Relaxed structures: Mn3CdGe2

In Mn3CdGe2, a fraction x of the Mn atoms was replaced by Re. Every composition used one cell of 12 atoms with 6 of these sites, and the atoms and the lattice relaxed.

Mn3CdGe2 (P6/mmm), spin-polarized, relaxed in r2SCAN:
{"group": "P6/mmm", "cell": {"a": 5.65, "c": 3.786}, "sites": [["Cd", "1a", 0, 0, 0], ["Ge", "2d", "1/3", "2/3", 0.5], ["Mn", "3f", 0, 0.5, 0]]}

Mn3CdGe2 (P6/mmm), spin-polarized, relaxed in r2SCAN+rVV10:
{"group": "P6/mmm", "cell": {"a": 5.61, "c": 3.777}, "sites": [["Cd", "1a", 0, 0, 0], ["Ge", "2d", "1/3", "2/3", 0.5], ["Mn", "3f", 0, 0.5, 0]]}

Mn3CdGe2 (P6/mmm), spin-polarized, relaxed in HSE06:
{"group": "P6/mmm", "cell": {"a": 5.755, "c": 4.06}, "sites": [["Cd", "1a", 0, 0, 0], ["Ge", "2d", "1/3", "2/3", 0.5], ["Mn", "3f", 0, 0.5, 0]]}

Mn3CdGe2 (P6/mmm), spin-polarized, relaxed in HISS (doubtful):
{"group": "P6/mmm", "cell": {"a": 5.844, "c": 4.068}, "sites": [["Cd", "1a", 0, 0, 0], ["Ge", "2d", "1/3", "2/3", 0.5], ["Mn", "3f", 0, 0.5, 0]]}

Mn2ReCdGe2 (Cccm), spin-polarized, relaxed in PBEsol:
{"group": "Cccm", "cell": {"a": 5.259, "b": 9.376, "c": 7.96}, "sites": [["Cd", "4c", 0, 0, 0], ["Ge", "8h", 0, 0.3365, 0.25], ["Mn", "4d", 0, 0.5, 0], ["Mn", "4e", 0.25, 0.25, 0], ["Re", "4f", 0.25, 0.25, 0.5]]}

Mn2ReCdGe2 (Cccm), spin-polarized, relaxed in r2SCAN+rVV10:
{"group": "Cccm", "cell": {"a": 5.561, "b": 9.655, "c": 7.869}, "sites": [["Cd", "4c", 0, 0, 0], ["Ge", "8h", 0, 0.3287, 0.25], ["Mn", "4d", 0, 0.5, 0], ["Mn", "4e", 0.25, 0.25, 0], ["Re", "4f", 0.25, 0.25, 0.5]]}

Mn2ReCdGe2 (Cccm), spin-polarized, relaxed in HSE06:
{"group": "Cccm", "cell": {"a": 5.589, "b": 9.803, "c": 8.118}, "sites": [["Cd", "4c", 0, 0, 0], ["Ge", "8h", 0, 0.3127, 0.25], ["Mn", "4d", 0, 0.5, 0], ["Mn", "4e", 0.25, 0.25, 0], ["Re", "4f", 0.25, 0.25, 0.5]]}

Mn2ReCdGe2 (Cccm), spin-polarized, relaxed in HISS:
{"group": "Cccm", "cell": {"a": 5.567, "b": 9.827, "c": 8.332}, "sites": [["Cd", "4c", 0, 0, 0], ["Ge", "8h", 0, 0.2766, 0.25], ["Mn", "4d", 0, 0.5, 0], ["Mn", "4e", 0.25, 0.25, 0], ["Re", "4f", 0.25, 0.25, 0.5]]}

Mn3Re3Cd2Ge4 (Cmmm), spin-polarized, relaxed in PBEsol:
{"group": "Cmmm", "cell": {"a": 5.348, "b": 9.426, "c": 8.011}, "sites": [["Cd", "2a", 0, 0, 0], ["Cd", "2d", 0, 0, 0.5], ["Ge", "8n", 0, 0.3348, 0.2541], ["Mn", "2b", 0, 0.5, 0], ["Mn", "4f", 0.25, 0.25, 0.5], ["Re", "2c", 0, 0.5, 0.5], ["Re", "4e", 0.25, 0.25, 0]]}

Mn3Re3Cd2Ge4 (Cmmm), spin-polarized, relaxed in r2SCAN+rVV10:
{"group": "Cmmm", "cell": {"a": 5.452, "b": 9.637, "c": 7.993}, "sites": [["Cd", "2a", 0, 0, 0], ["Cd", "2d", 0, 0, 0.5], ["Ge", "8n", 0, 0.3391, 0.2502], ["Mn", "2b", 0, 0.5, 0], ["Mn", "4f", 0.25, 0.25, 0.5], ["Re", "2c", 0, 0.5, 0.5], ["Re", "4e", 0.25, 0.25, 0]]}

Mn3Re3Cd2Ge4 (Cmmm), spin-polarized, relaxed in HSE06:
{"group": "Cmmm", "cell": {"a": 5.478, "b": 9.722, "c": 8.095}, "sites": [["Cd", "2a", 0, 0, 0], ["Cd", "2d", 0, 0, 0.5], ["Ge", "8n", 0, 0.3391, 0.2496], ["Mn", "2b", 0, 0.5, 0], ["Mn", "4f", 0.25, 0.25, 0.5], ["Re", "2c", 0, 0.5, 0.5], ["Re", "4e", 0.25, 0.25, 0]]}

Mn3Re3Cd2Ge4 (Cmmm), spin-polarized, relaxed in HISS:
{"group": "Cmmm", "cell": {"a": 5.483, "b": 9.691, "c": 8.115}, "sites": [["Cd", "2a", 0, 0, 0], ["Cd", "2d", 0, 0, 0.5], ["Ge", "8n", 0, 0.3415, 0.2473], ["Mn", "2b", 0, 0.5, 0], ["Mn", "4f", 0.25, 0.25, 0.5], ["Re", "2c", 0, 0.5, 0.5], ["Re", "4e", 0.25, 0.25, 0]]}

MnRe5Cd2Ge4 (Cmmm), spin-polarized, not the ground state, unstable to distortion according to a learned potential, relaxed in PBEsol:
{"group": "Cmmm", "cell": {"a": 5.378, "b": 9.491, "c": 8.199}, "sites": [["Cd", "2a", 0, 0, 0], ["Cd", "2d", 0, 0, 0.5], ["Ge", "8n", 0, 0.3346, 0.2469], ["Mn", "2b", 0, 0.5, 0], ["Re", "2c", 0, 0.5, 0.5], ["Re", "4e", 0.25, 0.25, 0], ["Re", "4f", 0.25, 0.25, 0.5]]}

MnRe5Cd2Ge4 (Cmmm), spin-polarized, not the ground state, unstable to distortion according to a learned potential, relaxed in r2SCAN+rVV10:
{"group": "Cmmm", "cell": {"a": 5.402, "b": 9.559, "c": 8.216}, "sites": [["Cd", "2a", 0, 0, 0], ["Cd", "2d", 0, 0, 0.5], ["Ge", "8n", 0, 0.3297, 0.2495], ["Mn", "2b", 0, 0.5, 0], ["Re", "2c", 0, 0.5, 0.5], ["Re", "4e", 0.25, 0.25, 0], ["Re", "4f", 0.25, 0.25, 0.5]]}

MnRe5Cd2Ge4 (Cmmm), spin-polarized, not the ground state, unstable to distortion according to a learned potential, relaxed in HSE06:
{"group": "Cmmm", "cell": {"a": 5.399, "b": 9.595, "c": 8.293}, "sites": [["Cd", "2a", 0, 0, 0], ["Cd", "2d", 0, 0, 0.5], ["Ge", "8n", 0, 0.3234, 0.2521], ["Mn", "2b", 0, 0.5, 0], ["Re", "2c", 0, 0.5, 0.5], ["Re", "4e", 0.25, 0.25, 0], ["Re", "4f", 0.25, 0.25, 0.5]]}

MnRe5Cd2Ge4 (Cmmm), spin-polarized, not the ground state, unstable to distortion according to a learned potential, relaxed in HISS:
{"group": "Cmmm", "cell": {"a": 5.372, "b": 9.64, "c": 8.251}, "sites": [["Cd", "2a", 0, 0, 0], ["Cd", "2d", 0, 0, 0.5], ["Ge", "8n", 0, 0.324, 0.253], ["Mn", "2b", 0, 0.5, 0], ["Re", "2c", 0, 0.5, 0.5], ["Re", "4e", 0.25, 0.25, 0], ["Re", "4f", 0.25, 0.25, 0.5]]}

Re3CdGe2 (P6/mmm), relaxed in r2SCAN:
{"group": "P6/mmm", "cell": {"a": 5.467, "c": 4.144}, "sites": [["Cd", "1a", 0, 0, 0], ["Ge", "2d", "1/3", "2/3", 0.5], ["Re", "3f", 0, 0.5, 0]]}

Re3CdGe2 (P6/mmm), relaxed in PBEsol:
{"group": "P6/mmm", "cell": {"a": 5.44, "c": 4.139}, "sites": [["Cd", "1a", 0, 0, 0], ["Ge", "2d", "1/3", "2/3", 0.5], ["Re", "3f", 0, 0.5, 0]]}

Re3CdGe2 (P6/mmm), relaxed in r2SCAN+rVV10:
{"group": "P6/mmm", "cell": {"a": 5.452, "c": 4.131}, "sites": [["Cd", "1a", 0, 0, 0], ["Ge", "2d", "1/3", "2/3", 0.5], ["Re", "3f", 0, 0.5, 0]]}

Re3CdGe2 (P6/mmm), relaxed in HSE06:
{"group": "P6/mmm", "cell": {"a": 5.439, "c": 4.158}, "sites": [["Cd", "1a", 0, 0, 0], ["Ge", "2d", "1/3", "2/3", 0.5], ["Re", "3f", 0, 0.5, 0]]}

Re3CdGe2 (P6/mmm), relaxed in HISS:
{"group": "P6/mmm", "cell": {"a": 5.415, "c": 4.147}, "sites": [["Cd", "1a", 0, 0, 0], ["Ge", "2d", "1/3", "2/3", 0.5], ["Re", "3f", 0, 0.5, 0]]}
